Relaxed structures: CrSi2

In CrSi2, a fraction x of the Cr atoms was replaced by W. Every composition used one cell of 12 atoms with 4 of these sites, and the atoms and the lattice relaxed.

CrSi2 (Fddd), relaxed in optB88-vdW (VASP):
{"group": "Fddd", "origin": 2, "cell": {"a": 4.409, "b": 7.76, "c": 8.444}, "sites": [["Cr", "8b", 0.125, 0.125, 0.625], ["Si", "16f", 0.125, 0.2921, 0.125]]}

CrSi2 (Fddd), relaxed in HSEsol (our DFT code):
{"group": "Fddd", "origin": 2, "cell": {"a": 4.302, "b": 7.489, "c": 8.355}, "sites": [["Cr", "8b", 0.125, 0.125, 0.625], ["Si", "16f", 0.125, 0.293, 0.125]]}

Cr3WSi8 (C222), relaxed in PBEsol (our DFT code):
{"group": "C222", "cell": {"a": 7.709, "b": 8.506, "c": 4.418}, "sites": [["Cr", "2b", 0, 0.5, 0], ["Cr", "4k", 0.25, 0.25, 0.2539], ["Si", "4e", 0.1728, 0, 0], ["Si", "4f", 0.1634, 0.5, 0.5], ["Si", "8l", 0.0853, 0.2544, 0.7579], ["W", "2d", 0, 0, 0.5]]}

Cr3WSi8 (C222), relaxed in HSE06 (our DFT code):
{"group": "C222", "cell": {"a": 7.667, "b": 8.52, "c": 4.39}, "sites": [["Cr", "2b", 0, 0.5, 0], ["Cr", "4k", 0.25, 0.25, 0.2517], ["Si", "4e", 0.1734, 0, 0], ["Si", "4f", 0.1637, 0.5, 0.5], ["Si", "8l", 0.0857, 0.2546, 0.7574], ["W", "2d", 0, 0, 0.5]]}

CrWSi4 (F222), relaxed in r2SCAN (our DFT code):
{"group": "F222", "cell": {"a": 4.463, "b": 7.821, "c": 8.649}, "sites": [["Cr", "4b", 0, 0, 0.5], ["Si", "8f", 0, 0.1605, 0], ["Si", "8i", 0.25, 0.0818, 0.25], ["W", "4d", 0.25, 0.25, 0.75]]}

CrWSi4 (F222), relaxed in PBEsol (our DFT code):
{"group": "F222", "cell": {"a": 4.47, "b": 7.817, "c": 8.632}, "sites": [["Cr", "4b", 0, 0, 0.5], ["Si", "8f", 0, 0.1611, 0], ["Si", "8i", 0.25, 0.0821, 0.25], ["W", "4d", 0.25, 0.25, 0.75]]}

CrWSi4 (F222), relaxed in optB88-vdW (VASP):
{"group": "F222", "cell": {"a": 4.521, "b": 8.036, "c": 8.63}, "sites": [["Cr", "4b", 0, 0, 0.5], ["Si", "8f", 0, 0.1579, 0], ["Si", "8i", 0.25, 0.0826, 0.25], ["W", "4d", 0.25, 0.25, 0.75]]}

CrWSi4 (F222), relaxed in HSE06 (our DFT code):
{"group": "F222", "cell": {"a": 4.445, "b": 7.807, "c": 8.644}, "sites": [["Cr", "4b", 0, 0, 0.5], ["Si", "8f", 0, 0.1596, 0], ["Si", "8i", 0.25, 0.0814, 0.25], ["W", "4d", 0.25, 0.25, 0.75]]}

CrWSi4 (F222), relaxed in HSEsol (our DFT code):
{"group": "F222", "cell": {"a": 4.425, "b": 7.751, "c": 8.605}, "sites": [["Cr", "4b", 0, 0, 0.5], ["Si", "8f", 0, 0.1604, 0], ["Si", "8i", 0.25, 0.0813, 0.25], ["W", "4d", 0.25, 0.25, 0.75]]}

CrW3Si8 (C222), relaxed in PBEsol (our DFT code):
{"group": "C222", "cell": {"a": 7.847, "b": 8.761, "c": 4.518}, "sites": [["Cr", "2b", 0, 0.5, 0], ["Si", "4e", 0.1666, 0, 0], ["Si", "4f", 0.1591, 0.5, 0.5], ["Si", "8l", 0.0843, 0.2548, 0.7573], ["W", "2d", 0, 0, 0.5], ["W", "4k", 0.25, 0.25, 0.2558]]}

CrW3Si8 (C222), relaxed in HSE06 (our DFT code):
{"group": "C222", "cell": {"a": 7.808, "b": 8.807, "c": 4.497}, "sites": [["Cr", "2b", 0, 0.5, 0], ["Si", "4e", 0.1672, 0, 0], ["Si", "4f", 0.159, 0.5, 0.5], ["Si", "8l", 0.0832, 0.2549, 0.7564], ["W", "2d", 0, 0, 0.5], ["W", "4k", 0.25, 0.25, 0.2524]]}

WSi2 (Fddd), relaxed in r2SCAN (our DFT code):
{"group": "Fddd", "origin": 2, "cell": {"a": 4.553, "b": 7.874, "c": 8.941}, "sites": [["Si", "16f", 0.125, 0.2892, 0.125], ["W", "8b", 0.125, 0.125, 0.625]]}

WSi2 (Fddd), relaxed in optB88-vdW (VASP):
{"group": "Fddd", "origin": 2, "cell": {"a": 4.615, "b": 8.051, "c": 8.916}, "sites": [["Si", "16f", 0.125, 0.2875, 0.125], ["W", "8b", 0.125, 0.125, 0.625]]}
